Relaxed structures: GaAl2PAs2

Biaxial strain was applied to GaAl2PAs2 in the (001) plane. Positive strain is tensile. Indices refer to the conventional cell of the ordered crystal (I-4m2). The atoms and the rest of the lattice relaxed, so that the only stress is the imposed one.

GaAl2PAs2 (I-4m2), relaxed in PBE+D3(BJ) (GPAW):
{"group": "I-4m2", "cell": {"a": 3.972, "c": 16.766}, "sites": [["Al", "4e", 0, 0, 0.329], ["As", "4f", 0, 0.5, 0.0862], ["Ga", "2a", 0, 0, 0], ["P", "2d", 0, 0.5, 0.75]]}

GaAl2PAs2 (I-4m2), relaxed in PBE+D3 (CP2K):
{"group": "I-4m2", "cell": {"a": 3.991, "c": 16.86}, "sites": [["Al", "4e", 0, 0, 0.329], ["As", "4f", 0, 0.5, 0.0861], ["Ga", "2a", 0, 0, 0], ["P", "2d", 0, 0.5, 0.75]]}

GaAl2PAs2 (I-4m2), +1% biaxial strain in the (001) plane, relaxed in PBE (VASP):
{"group": "I-4m2", "cell": {"a": 4.048, "c": 16.769}, "sites": [["Al", "4e", 0, 0, 0.329], ["As", "4f", 0, 0.5, 0.086], ["Ga", "2a", 0, 0, 0], ["P", "2d", 0, 0.5, 0.75]]}

GaAl2PAs2 (I-4m2), +1% biaxial strain in the (001) plane, relaxed in PBE+D3(BJ) (GPAW):
{"group": "I-4m2", "cell": {"a": 4.012, "c": 16.593}, "sites": [["Al", "4e", 0, 0, 0.3289], ["As", "4f", 0, 0.5, 0.0864], ["Ga", "2a", 0, 0, 0], ["P", "2d", 0, 0.5, 0.75]]}

GaAl2PAs2 (I-4m2), +1% biaxial strain in the (001) plane, relaxed in r2SCAN (VASP):
{"group": "I-4m2", "cell": {"a": 4.007, "c": 16.609}, "sites": [["Al", "4e", 0, 0, 0.3296], ["As", "4f", 0, 0.5, 0.0855], ["Ga", "2a", 0, 0, 0], ["P", "2d", 0, 0.5, 0.75]]}

GaAl2PAs2 (I-4m2), +2% biaxial strain in the (001) plane, relaxed in PBE (VASP):
{"group": "I-4m2", "cell": {"a": 4.088, "c": 16.606}, "sites": [["Al", "4e", 0, 0, 0.3289], ["As", "4f", 0, 0.5, 0.0862], ["Ga", "2a", 0, 0, 0], ["P", "2d", 0, 0.5, 0.75]]}

GaAl2PAs2 (I-4m2), +2% biaxial strain in the (001) plane, relaxed in PBE+D3(BJ) (GPAW):
{"group": "I-4m2", "cell": {"a": 4.052, "c": 16.415}, "sites": [["Al", "4e", 0, 0, 0.3287], ["As", "4f", 0, 0.5, 0.0865], ["Ga", "2a", 0, 0, 0], ["P", "2d", 0, 0.5, 0.75]]}

GaAl2PAs2 (I-4m2), +2% biaxial strain in the (001) plane, relaxed in r2SCAN (VASP):
{"group": "I-4m2", "cell": {"a": 4.047, "c": 16.445}, "sites": [["Al", "4e", 0, 0, 0.3295], ["As", "4f", 0, 0.5, 0.0857], ["Ga", "2a", 0, 0, 0], ["P", "2d", 0, 0.5, 0.75]]}

GaAl2PAs2 (I-4m2), +3% biaxial strain in the (001) plane, relaxed in PBE (VASP):
{"group": "I-4m2", "cell": {"a": 4.128, "c": 16.439}, "sites": [["Al", "4e", 0, 0, 0.3288], ["As", "4f", 0, 0.5, 0.0864], ["Ga", "2a", 0, 0, 0], ["P", "2d", 0, 0.5, 0.75]]}

GaAl2PAs2 (I-4m2), +3% biaxial strain in the (001) plane, relaxed in PBE+D3(BJ) (GPAW):
{"group": "I-4m2", "cell": {"a": 4.091, "c": 16.233}, "sites": [["Al", "4e", 0, 0, 0.3286], ["As", "4f", 0, 0.5, 0.0867], ["Ga", "2a", 0, 0, 0], ["P", "2d", 0, 0.5, 0.75]]}

GaAl2PAs2 (I-4m2), +3% biaxial strain in the (001) plane, relaxed in r2SCAN (VASP):
{"group": "I-4m2", "cell": {"a": 4.087, "c": 16.279}, "sites": [["Al", "4e", 0, 0, 0.3293], ["As", "4f", 0, 0.5, 0.0858], ["Ga", "2a", 0, 0, 0], ["P", "2d", 0, 0.5, 0.75]]}

GaAl2PAs2 (I-4m2), +3% biaxial strain in the (001) plane, relaxed in PBE+D3 (CP2K):
{"group": "I-4m2", "cell": {"a": 4.111, "c": 16.359}, "sites": [["Al", "4e", 0, 0, 0.3287], ["As", "4f", 0, 0.5, 0.0866], ["Ga", "2a", 0, 0, 0], ["P", "2d", 0, 0.5, 0.75]]}

GaAl2PAs2 (I-4m2), +3% biaxial strain in the (001) plane, other dimensions held, relaxed in PBE (VASP):
{"group": "I-4m2", "cell": {"a": 4.128, "c": 16.93}, "sites": [["Al", "4e", 0, 0, 0.329], ["As", "4f", 0, 0.5, 0.0862], ["Ga", "2a", 0, 0, 0], ["P", "2d", 0, 0.5, 0.75]]}

GaAl2PAs2 (I-4m2), +3% biaxial strain in the (001) plane, other dimensions held, relaxed in PBE+D3(BJ) (GPAW):
{"group": "I-4m2", "cell": {"a": 4.091, "c": 16.767}, "sites": [["Al", "4e", 0, 0, 0.3289], ["As", "4f", 0, 0.5, 0.0865], ["Ga", "2a", 0, 0, 0], ["P", "2d", 0, 0.5, 0.75]]}

GaAl2PAs2 (I-4m2), +3% biaxial strain in the (001) plane, other dimensions held, relaxed in r2SCAN (VASP):
{"group": "I-4m2", "cell": {"a": 4.087, "c": 16.772}, "sites": [["Al", "4e", 0, 0, 0.3295], ["As", "4f", 0, 0.5, 0.0856], ["Ga", "2a", 0, 0, 0], ["P", "2d", 0, 0.5, 0.75]]}
